Relaxed structures: La2AuAgAl6

In La2AuAgAl6, one Al atom in 18 (next to 1 Ag and 4 Al) was replaced by Cd, In or Pb. All runs used one cell of 30 atoms, in which the atoms and the lattice relaxed.

La2AuAgAl6 (Cmm2), relaxed in PBEsol (VASP):
{"group": "Cmm2", "cell": {"a": 6.121, "b": 6.134, "c": 10.93}, "sites": [["Ag", "2b", 0, 0.5, 0.8727], ["Al", "2a", 0, 0, 0.5992], ["Al", "2b", 0, 0.5, 0.1024], ["Al", "4c", 0.25, 0.25, 0.2495], ["Al", "4c", 0.25, 0.25, 0.7464], ["Au", "2a", 0, 0, 0.3718], ["La", "2a", 0, 0, 0.01], ["La", "2b", 0, 0.5, 0.506]]}

Cd substituting for Al (next to 1 Ag and 4 Al) in La2AuAgAl6 (Cmm2), 1 in 18, relaxed in PBEsol (VASP):
{"group": "Cmm2", "cell": {"a": 6.15, "b": 18.436, "c": 10.959}, "sites": [["Ag", "2b", 0, 0.5, 0.1311], ["Ag", "4e", 0, 0.1666, 0.1287], ["Al", "2a", 0, 0, 0.4002], ["Al", "4c", 0.25, 0.25, 0.2543], ["Al", "4c", 0.25, 0.25, 0.7513], ["Al", "4e", 0, 0.1671, 0.8997], ["Al", "4e", 0, 0.3336, 0.4008], ["Al", "8f", 0.2393, 0.0874, 0.7477], ["Al", "8f", 0.2498, 0.4163, 0.2544], ["Au", "2a", 0, 0, 0.627], ["Au", "4e", 0, 0.3327, 0.6276], ["Cd", "2b", 0, 0.5, 0.8857], ["La", "2a", 0, 0, 0.9921], ["La", "2b", 0, 0.5, 0.4974], ["La", "4e", 0, 0.1671, 0.4939], ["La", "4e", 0, 0.3325, 0.9919]]}

In substituting for Al (next to 1 Ag and 4 Al) in La2AuAgAl6 (Cmm2), 1 in 18, relaxed in PBEsol (VASP):
{"group": "Cmm2", "cell": {"a": 6.16, "b": 18.445, "c": 10.959}, "sites": [["Ag", "2b", 0, 0.5, 0.1355], ["Ag", "4e", 0, 0.1667, 0.1285], ["Al", "2a", 0, 0, 0.4011], ["Al", "4c", 0.25, 0.25, 0.2538], ["Al", "4c", 0.25, 0.25, 0.7512], ["Al", "4e", 0, 0.1673, 0.8999], ["Al", "4e", 0, 0.3333, 0.4007], ["Al", "8f", 0.2395, 0.0874, 0.746], ["Al", "8f", 0.2483, 0.0839, 0.255], ["Au", "2a", 0, 0, 0.6276], ["Au", "4e", 0, 0.3324, 0.6277], ["In", "2b", 0, 0.5, 0.8923], ["La", "2a", 0, 0, 0.9919], ["La", "2b", 0, 0.5, 0.4944], ["La", "4e", 0, 0.167, 0.4924], ["La", "4e", 0, 0.3322, 0.9913]]}

Pb substituting for Al (next to 1 Ag and 4 Al) in La2AuAgAl6 (Cmm2), 1 in 18, relaxed in PBEsol (VASP):
{"group": "Cmm2", "cell": {"a": 6.188, "b": 18.496, "c": 10.94}, "sites": [["Ag", "2b", 0, 0.5, 0.1425], ["Ag", "4e", 0, 0.1668, 0.1289], ["Al", "2a", 0, 0, 0.4025], ["Al", "4c", 0.25, 0.25, 0.2534], ["Al", "4c", 0.25, 0.25, 0.7511], ["Al", "4e", 0, 0.1679, 0.9007], ["Al", "4e", 0, 0.3333, 0.4004], ["Al", "8f", 0.2356, 0.0893, 0.7426], ["Al", "8f", 0.2458, 0.0843, 0.2559], ["Au", "2a", 0, 0, 0.6292], ["Au", "4e", 0, 0.332, 0.6277], ["La", "2a", 0, 0, 0.9935], ["La", "2b", 0, 0.5, 0.4938], ["La", "4e", 0, 0.1674, 0.4901], ["La", "4e", 0, 0.3319, 0.9918], ["Pb", "2b", 0, 0.5, 0.8939]]}
